Computed properties of In3AlGa2As6 (P31m)

In3AlGa2As6 was modelled from InGaN2 (P3m1; itself made from GaN by substitution) by replacing 33.3% of the Ga by Al in an ordered pattern, then replacing N by As.

VASP relaxed the cell in PBE, with PBE PAW potentials (Al, Ga_d, As, In_d), a 520 eV cutoff, Gaussian smearing of 0.02 eV. A copy was also relaxed with the machine-learned potential PET-OMat-S, SCAN (VASP) and LDA (Quantum ESPRESSO).

Computing times, on virtual CPUs of a shared server
Method | k-points | One run
PBE (VASP) | 4×4×4 | not given
LDA (Quantum ESPRESSO) | 4×4×4 | 3.1 min on 8 CPUs
SCAN (VASP) | 4×4×4 | not given
PET-OMat-S | n/a | under 1 s on 1 CPU
One run is the wall time to compute the 12-atom cell from scratch, at fixed geometry with those k-points, plus any analysis of its bands, orbitals and charges, which differs between methods.

The crystal is trigonal, P31m (No. 157), with a = 7.286 Å, c = 6.947 Å. Its sites are As 1a (0, 0, 0.143), 2b (1/3, 2/3, 0.140), 3c (0, 0.3322, 0.612); Al 1a (0, 0, 1/2); Ga 2b (1/3, 2/3, 0.500); In 3c (0, 0.3328, 0.997). Al has 4 As at 2.48 to 2.54 Å; In has 4 As at 2.63 to 2.68 Å; Ga has 4 As at 2.50 to 2.55 Å.

Property | Method and value
Band gap (eV) | PBE gives 0.00, SCAN gives 0.24, LDA gives 0.00
Formation energy (eV/atom) | PBE gives −0.279, PET-OMat-S gives −0.276, SCAN gives −0.347
Volume per atom (Å³) | PBE gives 26.62, PET-OMat-S gives 26.65, SCAN gives 25.47, LDA gives 24.71
Bulk modulus (GPa) | PET-OMat-S gives 51
Highest TO phonon at Γ (cm⁻¹) | PBE gives 319, PET-OMat-S gives 316

It has no band gap in PBE. The tight-binding model GFN1-xTB has no result, as it failed a test of convergence.

At 0 K, PBE finds no imaginary vibration at the zone centre.